Hexagonal BiVS4 from first principles

BiVS4 was built from SbVS4 (P-6m2; itself made from MoS2 by substitution) by replacing Sb by Bi.

How was it computed?
GPAW relaxed the cell in PBE+D3(BJ), with GPAW's PBE PAW data sets, plane waves to 550 eV, Gaussian smearing of 0.1 eV, D3(BJ) dispersion. That geometry also served for r2SCAN+rVV10 (VASP) and LDA (VASP).

Computing times, on virtual CPUs of a shared server
Method | k-points | One run
PBE+D3(BJ) (GPAW) | 13×13×3 | 2.3 min on 4 CPUs
LDA (VASP) | 13×13×3 | not given
r2SCAN+rVV10 (VASP) | 13×13×3 | not given
One run is the wall time to compute the 6-atom cell from scratch, at fixed geometry with those k-points, plus any analysis of its bands, orbitals and charges, which differs between methods.

The density of states is a broadened average over interpolated bands, and can be 20% or more from the value at the Fermi level itself. The formation energy's elemental references include the S8 molecule. Bulk BiVS4 was computed with parallel spins. At its relaxed geometry under PBE+D3(BJ), one antiparallel start ends about 35 meV per magnetic atom higher, and no other order was tried.

Where are the atoms?
The crystal is hexagonal (P-6m2). Its primitive cell in extended XYZ format, in Å:
6
Lattice="3.4169 0 0 -1.7085 2.9592 0 0 0 11.9191" pbc="T T T"
S 1.708 0.986 4.547
S 0 1.973 1.861
S 1.708 0.986 7.372
S 0 1.973 10.058
V 0 1.973 5.96
Bi 1.708 0.986 0

What does the calculation predict?
Property | PBE+D3(BJ) | r2SCAN+rVV10 | LDA
Formation energy (eV/atom) | −0.341 | n/a | n/a
Spin moment per atom (μB) | 0.14 | 0.17 | 0.09
Volume per atom (Å³) | 20.09 | n/a | n/a
Density of states at E_F (states/eV per atom) | 0.67 | 0.52 | 0.82

It has no band gap in PBE+D3(BJ), and the states at the Fermi level are mainly S p and V d.